Relaxed structures: Pt12Te15I

A second I atom was put on Te sites at different distances from the first, in I-doped Pt3Te4. All runs used one cell of 28 atoms, in which the atoms and the lattice relaxed.

Pt12Te15I (R3m), relaxed in r2SCAN:
{"group": "R3m", "cell": {"a": 8.016, "c": 37.348}, "sites": [["I", "3a", 0, 0, 0.7058], ["Pt", "3a", 0, 0, 0.1482], ["Pt", "3a", 0, 0, 0.854], ["Pt", "3a", 0, 0, 0.9985], ["Pt", "9b", 0.0004, 0.5002, 0.1477], ["Pt", "9b", 0.0058, 0.5029, 0.9981], ["Pt", "9b", 0.1669, 0.3339, 0.1874], ["Te", "3a", 0, 0, 0.2953], ["Te", "3a", 0, 0, 0.4482], ["Te", "3a", 0, 0, 0.5531], ["Te", "9b", 0.0004, 0.5002, 0.7024], ["Te", "9b", 0.1669, 0.3338, 0.8867], ["Te", "9b", 0.1673, 0.3345, 0.6277], ["Te", "9b", 0.1673, 0.3347, 0.7823]]}

Pt12Te15I (R3m), relaxed in PBEsol:
{"group": "R3m", "cell": {"a": 7.995, "c": 35.346}, "sites": [["I", "3a", 0, 0, 0.707], ["Pt", "3a", 0, 0, 0.1473], ["Pt", "3a", 0, 0, 0.8538], ["Pt", "3a", 0, 0, 0.9994], ["Pt", "9b", 0.0004, 0.5002, 0.1465], ["Pt", "9b", 0.0043, 0.5022, 0.999], ["Pt", "9b", 0.167, 0.334, 0.1874], ["Te", "3a", 0, 0, 0.2943], ["Te", "3a", 0, 0, 0.4453], ["Te", "3a", 0, 0, 0.5549], ["Te", "9b", 0.0002, 0.5001, 0.555], ["Te", "9b", 0.0005, 0.5003, 0.705], ["Te", "9b", 0.1673, 0.3346, 0.6269], ["Te", "9b", 0.1677, 0.3354, 0.7795]]}

Pt6Te7I (Cm), close pair, relaxed in r2SCAN:
{"group": "Cm", "cell": {"a": 13.877, "b": 8.006, "c": 13.484, "beta": 109.99}, "sites": [["I", "2a", 0.0513, 0, 0.658], ["I", "2a", 0.2975, 0, 0.8875], ["Pt", "2a", 0.0031, 0, 0.0088], ["Pt", "2a", 0.0064, 0.5, 0.0104], ["Pt", "2a", 0.1451, 0.5, 0.4361], ["Pt", "2a", 0.1463, 0, 0.4346], ["Pt", "2a", 0.3476, 0.5, 0.5494], ["Pt", "2a", 0.3516, 0, 0.5544], ["Pt", "4b", 0.1009, 0.253, 0.5507], ["Pt", "4b", 0.2518, 0.254, 0.0098], ["Pt", "4b", 0.3944, 0.2477, 0.4347], ["Te", "2a", 0.0497, 0.5, 0.6495], ["Te", "2a", 0.2053, 0.5, 0.117], ["Te", "2a", 0.2055, 0, 0.1183], ["Te", "2a", 0.2996, 0.5, 0.8984], ["Te", "2a", 0.4471, 0, 0.3378], ["Te", "2a", 0.4479, 0.5, 0.3438], ["Te", "4b", 0.0497, 0.2508, 0.8992], ["Te", "4b", 0.1956, 0.2523, 0.3367], ["Te", "4b", 0.299, 0.2507, 0.6474], ["Te", "4b", 0.4566, 0.2507, 0.1195]]}

Pt6Te7I (Cm), close pair, relaxed in PBEsol:
{"group": "Cm", "cell": {"a": 13.857, "b": 8.0, "c": 12.719, "beta": 111.28}, "sites": [["I", "2a", 0.0542, 0, 0.6656], ["I", "2a", 0.2952, 0, 0.8815], ["Pt", "2a", 0.0011, 0, 0.0029], ["Pt", "2a", 0.0038, 0.5, 0.005], ["Pt", "2a", 0.1457, 0.5, 0.438], ["Pt", "2a", 0.1467, 0, 0.4367], ["Pt", "2a", 0.3508, 0.5, 0.5556], ["Pt", "2a", 0.3534, 0, 0.5597], ["Pt", "4b", 0.1029, 0.2519, 0.5575], ["Pt", "4b", 0.2501, 0.2531, 0.0039], ["Pt", "4b", 0.3951, 0.2481, 0.4362], ["Te", "2a", 0.0539, 0.5, 0.6621], ["Te", "2a", 0.2056, 0, 0.1189], ["Te", "2a", 0.2061, 0.5, 0.1181], ["Te", "2a", 0.2957, 0.5, 0.8867], ["Te", "2a", 0.4456, 0, 0.3341], ["Te", "2a", 0.446, 0.5, 0.3377], ["Te", "4b", 0.0454, 0.2515, 0.888], ["Te", "4b", 0.1942, 0.2514, 0.3336], ["Te", "4b", 0.3035, 0.2512, 0.6593], ["Te", "4b", 0.457, 0.2511, 0.1202]]}

Pt6Te7I (Pm), middle pair, relaxed in r2SCAN:
{"group": "Pm", "cell": {"a": 6.942, "b": 4.002, "c": 12.811, "beta": 100.38}, "sites": [["I", "1b", 0.7043, 0.5, 0.113], ["Pt", "1a", 0.3563, 0, 0.5652], ["Pt", "1a", 0.4895, 0, 0.9873], ["Pt", "1a", 0.6492, 0, 0.4472], ["Pt", "1b", 0.0011, 0.5, 0.988], ["Pt", "1b", 0.1502, 0.5, 0.4484], ["Pt", "1b", 0.8552, 0.5, 0.5654], ["Te", "1a", 0.0564, 0, 0.6632], ["Te", "1a", 0.1998, 0, 0.0998], ["Te", "1a", 0.7919, 0, 0.8779], ["Te", "1a", 0.952, 0, 0.3528], ["Te", "1b", 0.29, 0.5, 0.8784], ["Te", "1b", 0.4497, 0.5, 0.3511], ["Te", "1b", 0.5543, 0.5, 0.6622]]}

Pt6Te7I (Pm), middle pair, relaxed in PBEsol:
{"group": "Pm", "cell": {"a": 6.933, "b": 3.995, "c": 12.066, "beta": 101.0}, "sites": [["I", "1a", 0.7066, 0, 0.1192], ["Pt", "1a", 0.002, 0, 0.9945], ["Pt", "1a", 0.1485, 0, 0.4429], ["Pt", "1a", 0.8543, 0, 0.563], ["Pt", "1b", 0.3558, 0.5, 0.5636], ["Pt", "1b", 0.4929, 0.5, 0.9937], ["Pt", "1b", 0.6468, 0.5, 0.4407], ["Te", "1a", 0.29, 0, 0.8788], ["Te", "1a", 0.4448, 0, 0.3395], ["Te", "1a", 0.5563, 0, 0.6657], ["Te", "1b", 0.0564, 0.5, 0.6661], ["Te", "1b", 0.2036, 0.5, 0.1122], ["Te", "1b", 0.7927, 0.5, 0.8779], ["Te", "1b", 0.9493, 0.5, 0.3422]]}

Pt6Te7I (R3m), far pair, relaxed in r2SCAN:
{"group": "R3m", "cell": {"a": 8.009, "c": 37.971}, "sites": [["I", "3a", 0, 0, 0.4468], ["I", "3a", 0, 0, 0.7048], ["Pt", "3a", 0, 0, 0.1488], ["Pt", "3a", 0, 0, 0.8546], ["Pt", "3a", 0, 0, 0.997], ["Pt", "9b", 0.002, 0.501, 0.855], ["Pt", "9b", 0.006, 0.503, 0.997], ["Pt", "9b", 0.1685, 0.337, 0.4829], ["Te", "3a", 0, 0, 0.295], ["Te", "3a", 0, 0, 0.5519], ["Te", "9b", 0.0013, 0.5006, 0.5542], ["Te", "9b", 0.0019, 0.5009, 0.7005], ["Te", "9b", 0.1671, 0.3341, 0.627], ["Te", "9b", 0.1671, 0.3343, 0.7838]]}

Pt6Te7I (R3m), far pair, relaxed in PBEsol:
{"group": "R3m", "cell": {"a": 8.002, "c": 35.518}, "sites": [["I", "3a", 0, 0, 0.2933], ["I", "3a", 0, 0, 0.556], ["Pt", "3a", 0, 0, 0.0014], ["Pt", "3a", 0, 0, 0.1461], ["Pt", "3a", 0, 0, 0.8526], ["Pt", "9b", 0.002, 0.501, 0.8526], ["Pt", "9b", 0.1673, 0.3347, 0.4788], ["Pt", "9b", 0.169, 0.338, 0.3345], ["Te", "3a", 0, 0, 0.4459], ["Te", "3a", 0, 0, 0.7055], ["Te", "9b", 0.0008, 0.5004, 0.7068], ["Te", "9b", 0.0022, 0.5011, 0.5533], ["Te", "9b", 0.1676, 0.3352, 0.7779], ["Te", "9b", 0.1683, 0.3365, 0.6293]]}
